Relaxed structures: SiO2

The crystal structure of SiO2 at 5 GPa was changed from P6222 to P3121, P41212 or P3221. The composition was held, and the atoms and the lattice relaxed at 5 GPa within each structure's symmetry.

SiO2 (P6222), at 5 GPa, relaxed in PBE (VASP):
{"group": "P6_222", "cell": {"a": 5.036, "c": 5.546}, "sites": [["O", "6j", 0.2052, 0.4104, 0.5], ["Si", "3c", 0, 0.5, "2/3"]]}

SiO2 (P3121), at 5 GPa, relaxed in PBE (VASP):
{"group": "P3_121", "cell": {"a": 4.813, "c": 5.35}, "sites": [["O", "6c", 0.1187, 0.7132, 0.4368], ["Si", "3a", 0, 0.4579, "2/3"]]}

SiO2 (P41212), at 5 GPa, relaxed in PBE (VASP):
{"group": "P4_12_12", "cell": {"a": 4.783, "c": 6.482}, "sites": [["O", "8b", 0.1553, 0.2277, 0.7953], ["Si", "4a", 0.1742, 0.8258, 0.25]]}
